Relaxed structures: NbPd9Ag2

In NbPd9Ag2, one Pd atom in 18 (site 1 of 4) was replaced by In, Pt or Au. All runs used one cell of 24 atoms, in which the atoms and the lattice relaxed.

NbPd9Ag2 (P4/mmm), relaxed in HSE06:
{"group": "P4/mmm", "cell": {"a": 3.943, "c": 11.946}, "sites": [["Ag", "2g", 0, 0, 0.3328], ["Nb", "1a", 0, 0, 0], ["Pd", "1c", 0.5, 0.5, 0], ["Pd", "2e", 0, 0.5, 0.5], ["Pd", "2h", 0.5, 0.5, 0.3267], ["Pd", "4i", 0, 0.5, 0.1568]]}

In substituting for Pd (site 1 of 4) in NbPd9Ag2 (P4/mmm), 1 in 18, relaxed in r2SCAN:
{"group": "I4/mmm", "cell": {"a": 5.677, "c": 23.359}, "sites": [["Ag", "8g", 0, 0.5, 0.1675], ["In", "2a", 0, 0, 0], ["Nb", "4c", 0, 0.5, 0], ["Pd", "2b", 0, 0, 0.5], ["Pd", "4e", 0, 0, 0.1641], ["Pd", "4e", 0, 0, 0.3349], ["Pd", "8f", 0.25, 0.25, 0.25], ["Pd", "16m", 0.2484, 0.2484, 0.4199]]}

In substituting for Pd (site 1 of 4) in NbPd9Ag2 (P4/mmm), 1 in 18, relaxed in PBEsol:
{"group": "I4/mmm", "cell": {"a": 5.621, "c": 23.208}, "sites": [["Ag", "8g", 0, 0.5, 0.1676], ["In", "2a", 0, 0, 0], ["Nb", "4c", 0, 0.5, 0], ["Pd", "2b", 0, 0, 0.5], ["Pd", "4e", 0, 0, 0.1649], ["Pd", "4e", 0, 0, 0.3343], ["Pd", "8f", 0.25, 0.25, 0.25], ["Pd", "16m", 0.2484, 0.2484, 0.4193]]}

In substituting for Pd (site 1 of 4) in NbPd9Ag2 (P4/mmm), 1 in 18, relaxed in HSE06:
{"group": "I4/mmm", "cell": {"a": 5.682, "c": 23.409}, "sites": [["Ag", "8g", 0, 0.5, 0.1671], ["In", "2a", 0, 0, 0], ["Nb", "4c", 0, 0.5, 0], ["Pd", "2b", 0, 0, 0.5], ["Pd", "4e", 0, 0, 0.1628], ["Pd", "4e", 0, 0, 0.3363], ["Pd", "8f", 0.25, 0.25, 0.25], ["Pd", "16m", 0.2489, 0.2489, 0.4214]]}

Pt substituting for Pd (site 1 of 4) in NbPd9Ag2 (P4/mmm), 1 in 18, relaxed in r2SCAN:
{"group": "I4/mmm", "cell": {"a": 5.595, "c": 23.673}, "sites": [["Ag", "8g", 0, 0.5, 0.167], ["Nb", "4c", 0, 0.5, 0], ["Pd", "2b", 0, 0, 0.5], ["Pd", "4e", 0, 0, 0.1649], ["Pd", "4e", 0, 0, 0.3356], ["Pd", "8f", 0.25, 0.25, 0.25], ["Pd", "16m", 0.2496, 0.2496, 0.42], ["Pt", "2a", 0, 0, 0]]}

Pt substituting for Pd (site 1 of 4) in NbPd9Ag2 (P4/mmm), 1 in 18, relaxed in PBEsol:
{"group": "I4/mmm", "cell": {"a": 5.55, "c": 23.45}, "sites": [["Ag", "8g", 0, 0.5, 0.1671], ["Nb", "4c", 0, 0.5, 0], ["Pd", "2b", 0, 0, 0.5], ["Pd", "4e", 0, 0, 0.1653], ["Pd", "4e", 0, 0, 0.3351], ["Pd", "8f", 0.25, 0.25, 0.25], ["Pd", "16m", 0.2496, 0.2496, 0.4194], ["Pt", "2a", 0, 0, 0]]}

Pt substituting for Pd (site 1 of 4) in NbPd9Ag2 (P4/mmm), 1 in 18, relaxed in HSE06:
{"group": "I4/mmm", "cell": {"a": 5.582, "c": 23.861}, "sites": [["Ag", "8g", 0, 0.5, 0.1666], ["Nb", "4c", 0, 0.5, 0], ["Pd", "2b", 0, 0, 0.5], ["Pd", "4e", 0, 0, 0.1638], ["Pd", "4e", 0, 0, 0.3366], ["Pd", "8f", 0.25, 0.25, 0.25], ["Pd", "16m", 0.2497, 0.2497, 0.4212], ["Pt", "2a", 0, 0, 0]]}

Au substituting for Pd (site 1 of 4) in NbPd9Ag2 (P4/mmm), 1 in 18, relaxed in r2SCAN:
{"group": "I4/mmm", "cell": {"a": 5.621, "c": 23.615}, "sites": [["Ag", "8g", 0, 0.5, 0.1673], ["Au", "2a", 0, 0, 0], ["Nb", "4c", 0, 0.5, 0], ["Pd", "2b", 0, 0, 0.5], ["Pd", "4e", 0, 0, 0.1646], ["Pd", "4e", 0, 0, 0.3353], ["Pd", "8f", 0.25, 0.25, 0.25], ["Pd", "16m", 0.2487, 0.2487, 0.4199]]}

Au substituting for Pd (site 1 of 4) in NbPd9Ag2 (P4/mmm), 1 in 18, relaxed in PBEsol:
{"group": "I4/mmm", "cell": {"a": 5.572, "c": 23.404}, "sites": [["Ag", "8g", 0, 0.5, 0.1673], ["Au", "2a", 0, 0, 0], ["Nb", "4c", 0, 0.5, 0], ["Pd", "2b", 0, 0, 0.5], ["Pd", "4e", 0, 0, 0.1652], ["Pd", "4e", 0, 0, 0.3348], ["Pd", "8f", 0.25, 0.25, 0.25], ["Pd", "16m", 0.2487, 0.2487, 0.4193]]}

Au substituting for Pd (site 1 of 4) in NbPd9Ag2 (P4/mmm), 1 in 18, relaxed in HSE06:
{"group": "I4/mmm", "cell": {"a": 5.611, "c": 23.785}, "sites": [["Ag", "8g", 0, 0.5, 0.1669], ["Au", "2a", 0, 0, 0], ["Nb", "4c", 0, 0.5, 0], ["Pd", "2b", 0, 0, 0.5], ["Pd", "4e", 0, 0, 0.1633], ["Pd", "4e", 0, 0, 0.3366], ["Pd", "8f", 0.25, 0.25, 0.25], ["Pd", "16m", 0.2488, 0.2488, 0.4213]]}
